Relaxed structures: Ta6Mo

In Ta6Mo, one Ta atom in 24 (next to 3 Mo and 11 Ta) was replaced by Zr, Nb or W. All runs used one cell of 28 atoms, in which the atoms and the lattice relaxed.

Ta6Mo (R-3m), relaxed in r2SCAN:
{"group": "R-3m", "cell": {"a": 4.65, "c": 19.806}, "sites": [["Mo", "3a", 0, 0, 0], ["Ta", "6c", 0, 0, 0.141], ["Ta", "6c", 0, 0, 0.2875], ["Ta", "6c", 0, 0, 0.4306]]}

Ta6Mo (R-3m), relaxed in PBEsol:
{"group": "R-3m", "cell": {"a": 4.611, "c": 19.712}, "sites": [["Mo", "3a", 0, 0, 0], ["Ta", "6c", 0, 0, 0.1408], ["Ta", "6c", 0, 0, 0.2874], ["Ta", "6c", 0, 0, 0.43]]}

Ta6Mo (R-3m), relaxed in HSE06:
{"group": "R-3m", "cell": {"a": 4.656, "c": 19.752}, "sites": [["Mo", "3a", 0, 0, 0], ["Ta", "6c", 0, 0, 0.1407], ["Ta", "6c", 0, 0, 0.2879], ["Ta", "6c", 0, 0, 0.4313]]}

Ta6Mo (R-3m), relaxed in HISS:
{"group": "R-3m", "cell": {"a": 4.658, "c": 19.694}, "sites": [["Mo", "3a", 0, 0, 0], ["Ta", "6c", 0, 0, 0.1405], ["Ta", "6c", 0, 0, 0.288], ["Ta", "6c", 0, 0, 0.4316]]}

Zr substituting for Ta (next to 3 Mo and 11 Ta) in Ta6Mo (R-3m), 1 in 24, relaxed in r2SCAN:
{"group": "R3m", "cell": {"a": 9.327, "c": 19.841}, "sites": [["Mo", "3a", 0, 0, 0.9999], ["Mo", "9b", 0.169, 0.3381, 0.334], ["Ta", "3a", 0, 0, 0.1378], ["Ta", "3a", 0, 0, 0.4329], ["Ta", "3a", 0, 0, 0.5696], ["Ta", "3a", 0, 0, 0.7123], ["Ta", "3a", 0, 0, 0.8591], ["Ta", "9b", 0.0002, 0.5001, 0.7129], ["Ta", "9b", 0.0005, 0.5003, 0.2875], ["Ta", "9b", 0.0046, 0.5023, 0.5688], ["Ta", "9b", 0.1668, 0.3335, 0.192], ["Ta", "9b", 0.1669, 0.3338, 0.764], ["Ta", "9b", 0.167, 0.3339, 0.4745], ["Zr", "3a", 0, 0, 0.2876]]}

Zr substituting for Ta (next to 3 Mo and 11 Ta) in Ta6Mo (R-3m), 1 in 24, relaxed in PBEsol:
{"group": "R3m", "cell": {"a": 9.25, "c": 19.73}, "sites": [["Mo", "3a", 0, 0, 0], ["Mo", "9b", 0.1688, 0.3376, 0.3339], ["Ta", "3a", 0, 0, 0.1384], ["Ta", "3a", 0, 0, 0.432], ["Ta", "3a", 0, 0, 0.5699], ["Ta", "3a", 0, 0, 0.7124], ["Ta", "3a", 0, 0, 0.8592], ["Ta", "9b", 0.0003, 0.5001, 0.2874], ["Ta", "9b", 0.0004, 0.5002, 0.713], ["Ta", "9b", 0.004, 0.502, 0.5694], ["Ta", "9b", 0.1668, 0.3335, 0.1922], ["Ta", "9b", 0.1668, 0.3337, 0.7634], ["Ta", "9b", 0.1669, 0.3338, 0.4742], ["Zr", "3a", 0, 0, 0.2874]]}

Zr substituting for Ta (next to 3 Mo and 11 Ta) in Ta6Mo (R-3m), 1 in 24, relaxed in HSE06:
{"group": "R3m", "cell": {"a": 9.339, "c": 19.798}, "sites": [["Mo", "3a", 0, 0, 0.9998], ["Mo", "9b", 0.169, 0.338, 0.334], ["Ta", "3a", 0, 0, 0.1364], ["Ta", "3a", 0, 0, 0.4338], ["Ta", "3a", 0, 0, 0.569], ["Ta", "3a", 0, 0, 0.7119], ["Ta", "3a", 0, 0, 0.8599], ["Ta", "9b", 0.0012, 0.5006, 0.2879], ["Ta", "9b", 0.0052, 0.5026, 0.5681], ["Ta", "9b", 0.1668, 0.3335, 0.0459], ["Ta", "9b", 0.1669, 0.3338, 0.1921], ["Ta", "9b", 0.1671, 0.3342, 0.4746], ["Ta", "9b", 0.1672, 0.3344, 0.7646], ["Zr", "3a", 0, 0, 0.2879]]}

Zr substituting for Ta (next to 3 Mo and 11 Ta) in Ta6Mo (R-3m), 1 in 24, relaxed in HISS:
{"group": "R3m", "cell": {"a": 9.346, "c": 19.752}, "sites": [["Mo", "3a", 0, 0, 0.9998], ["Mo", "9b", 0.1692, 0.3384, 0.3339], ["Ta", "3a", 0, 0, 0.1355], ["Ta", "3a", 0, 0, 0.4342], ["Ta", "3a", 0, 0, 0.5688], ["Ta", "3a", 0, 0, 0.7117], ["Ta", "3a", 0, 0, 0.8601], ["Ta", "9b", 0.0001, 0.5, 0.7124], ["Ta", "9b", 0.0012, 0.5006, 0.288], ["Ta", "9b", 0.0058, 0.5029, 0.5678], ["Ta", "9b", 0.1671, 0.3341, 0.1922], ["Ta", "9b", 0.1672, 0.3343, 0.4746], ["Ta", "9b", 0.1673, 0.3346, 0.765], ["Zr", "3a", 0, 0, 0.2881]]}

Nb substituting for Ta (next to 3 Mo and 11 Ta) in Ta6Mo (R-3m), 1 in 24, relaxed in r2SCAN:
{"group": "R3m", "cell": {"a": 9.303, "c": 19.792}, "sites": [["Mo", "3a", 0, 0, 0.0001], ["Mo", "9b", 0.0001, 0.5, 0], ["Nb", "3a", 0, 0, 0.2875], ["Ta", "3a", 0, 0, 0.1412], ["Ta", "3a", 0, 0, 0.4301], ["Ta", "3a", 0, 0, 0.5694], ["Ta", "3a", 0, 0, 0.7125], ["Ta", "3a", 0, 0, 0.8591], ["Ta", "9b", 0, 0.5, 0.1407], ["Ta", "9b", 0.0003, 0.5002, 0.4307], ["Ta", "9b", 0.0016, 0.5008, 0.7127], ["Ta", "9b", 0.1667, 0.3334, 0.6208], ["Ta", "9b", 0.1671, 0.3342, 0.9029], ["Ta", "9b", 0.1674, 0.3347, 0.1921]]}

Nb substituting for Ta (next to 3 Mo and 11 Ta) in Ta6Mo (R-3m), 1 in 24, relaxed in PBEsol:
{"group": "R3m", "cell": {"a": 9.221, "c": 19.709}, "sites": [["Mo", "3a", 0, 0, 0.0001], ["Mo", "9b", 0.0001, 0.5, 0.9999], ["Nb", "3a", 0, 0, 0.2873], ["Ta", "3a", 0, 0, 0.1411], ["Ta", "3a", 0, 0, 0.4294], ["Ta", "3a", 0, 0, 0.5699], ["Ta", "3a", 0, 0, 0.7126], ["Ta", "3a", 0, 0, 0.8593], ["Ta", "9b", 0, 0.5, 0.2874], ["Ta", "9b", 0.0003, 0.5002, 0.4302], ["Ta", "9b", 0.0015, 0.5007, 0.7128], ["Ta", "9b", 0.1667, 0.3334, 0.474], ["Ta", "9b", 0.1671, 0.3342, 0.9035], ["Ta", "9b", 0.1673, 0.3346, 0.1923]]}

Nb substituting for Ta (next to 3 Mo and 11 Ta) in Ta6Mo (R-3m), 1 in 24, relaxed in HSE06:
{"group": "R3m", "cell": {"a": 9.313, "c": 19.743}, "sites": [["Mo", "3a", 0, 0, 0.0001], ["Mo", "9b", 0.0004, 0.5002, 0.9999], ["Nb", "3a", 0, 0, 0.2879], ["Ta", "3a", 0, 0, 0.1414], ["Ta", "3a", 0, 0, 0.4307], ["Ta", "3a", 0, 0, 0.5687], ["Ta", "3a", 0, 0, 0.7121], ["Ta", "3a", 0, 0, 0.8592], ["Ta", "9b", 0, 0.5, 0.1404], ["Ta", "9b", 0.0005, 0.5003, 0.4314], ["Ta", "9b", 0.0019, 0.5009, 0.7123], ["Ta", "9b", 0.1668, 0.3335, 0.6212], ["Ta", "9b", 0.1674, 0.3347, 0.9023], ["Ta", "9b", 0.1674, 0.3349, 0.1924]]}

Nb substituting for Ta (next to 3 Mo and 11 Ta) in Ta6Mo (R-3m), 1 in 24, relaxed in HISS:
{"group": "R3m", "cell": {"a": 9.316, "c": 19.689}, "sites": [["Mo", "3a", 0, 0, 0.0001], ["Mo", "9b", 0.0003, 0.5002, 0.9999], ["Nb", "3a", 0, 0, 0.2879], ["Ta", "3a", 0, 0, 0.1414], ["Ta", "3a", 0, 0, 0.4309], ["Ta", "3a", 0, 0, 0.5684], ["Ta", "3a", 0, 0, 0.712], ["Ta", "3a", 0, 0, 0.8592], ["Ta", "9b", 0.0001, 0.5001, 0.1402], ["Ta", "9b", 0.0004, 0.5002, 0.4317], ["Ta", "9b", 0.0018, 0.5009, 0.7122], ["Ta", "9b", 0.1668, 0.3336, 0.6213], ["Ta", "9b", 0.1674, 0.3347, 0.1926], ["Ta", "9b", 0.1674, 0.3347, 0.902]]}

W substituting for Ta (next to 3 Mo and 11 Ta) in Ta6Mo (R-3m), 1 in 24, relaxed in r2SCAN:
{"group": "R3m", "cell": {"a": 9.287, "c": 19.751}, "sites": [["Mo", "3a", 0, 0, 0.0003], ["Mo", "9b", 0.0029, 0.5014, 0.9995], ["Ta", "3a", 0, 0, 0.1434], ["Ta", "3a", 0, 0, 0.4278], ["Ta", "3a", 0, 0, 0.5695], ["Ta", "3a", 0, 0, 0.7127], ["Ta", "3a", 0, 0, 0.8593], ["Ta", "9b", 0, 0.5, 0.2875], ["Ta", "9b", 0, 0.5, 0.1406], ["Ta", "9b", 0.0009, 0.5005, 0.4306], ["Ta", "9b", 0.0022, 0.5011, 0.7126], ["Ta", "9b", 0.1678, 0.3356, 0.1922], ["Ta", "9b", 0.1688, 0.3376, 0.9035], ["W", "3a", 0, 0, 0.2869]]}

W substituting for Ta (next to 3 Mo and 11 Ta) in Ta6Mo (R-3m), 1 in 24, relaxed in PBEsol:
{"group": "R3m", "cell": {"a": 9.215, "c": 19.644}, "sites": [["Mo", "3a", 0, 0, 0.0001], ["Mo", "9b", 0.0025, 0.5013, 0.9996], ["Ta", "3a", 0, 0, 0.1431], ["Ta", "3a", 0, 0, 0.4274], ["Ta", "3a", 0, 0, 0.57], ["Ta", "3a", 0, 0, 0.7128], ["Ta", "3a", 0, 0, 0.8594], ["Ta", "9b", 0.0001, 0.5, 0.2874], ["Ta", "9b", 0.0001, 0.5001, 0.1406], ["Ta", "9b", 0.0008, 0.5004, 0.4301], ["Ta", "9b", 0.0019, 0.5009, 0.7127], ["Ta", "9b", 0.1676, 0.3353, 0.1924], ["Ta", "9b", 0.1686, 0.3371, 0.9039], ["W", "3a", 0, 0, 0.2869]]}

W substituting for Ta (next to 3 Mo and 11 Ta) in Ta6Mo (R-3m), 1 in 24, relaxed in HSE06:
{"group": "R3m", "cell": {"a": 9.301, "c": 19.688}, "sites": [["Mo", "3a", 0, 0, 0.0004], ["Mo", "9b", 0.0035, 0.5018, 0.9995], ["Ta", "3a", 0, 0, 0.1437], ["Ta", "3a", 0, 0, 0.4285], ["Ta", "3a", 0, 0, 0.5688], ["Ta", "3a", 0, 0, 0.7125], ["Ta", "3a", 0, 0, 0.8593], ["Ta", "9b", 0.0013, 0.5007, 0.4313], ["Ta", "9b", 0.0028, 0.5014, 0.7124], ["Ta", "9b", 0.1667, 0.3334, 0.4734], ["Ta", "9b", 0.1668, 0.3336, 0.6212], ["Ta", "9b", 0.1681, 0.3362, 0.1925], ["Ta", "9b", 0.1691, 0.3383, 0.903], ["W", "3a", 0, 0, 0.2871]]}

W substituting for Ta (next to 3 Mo and 11 Ta) in Ta6Mo (R-3m), 1 in 24, relaxed in HISS:
{"group": "R3m", "cell": {"a": 9.298, "c": 19.666}, "sites": [["Mo", "3a", 0, 0, 0.0004], ["Mo", "9b", 0.0039, 0.5019, 0.9995], ["Ta", "3a", 0, 0, 0.1441], ["Ta", "3a", 0, 0, 0.4285], ["Ta", "3a", 0, 0, 0.5685], ["Ta", "3a", 0, 0, 0.7123], ["Ta", "3a", 0, 0, 0.8592], ["Ta", "9b", 0.0002, 0.5001, 0.1399], ["Ta", "9b", 0.0012, 0.5006, 0.4316], ["Ta", "9b", 0.0029, 0.5014, 0.7124], ["Ta", "9b", 0.1669, 0.3337, 0.6212], ["Ta", "9b", 0.1681, 0.3362, 0.1924], ["Ta", "9b", 0.1693, 0.3387, 0.9029], ["W", "3a", 0, 0, 0.2872]]}
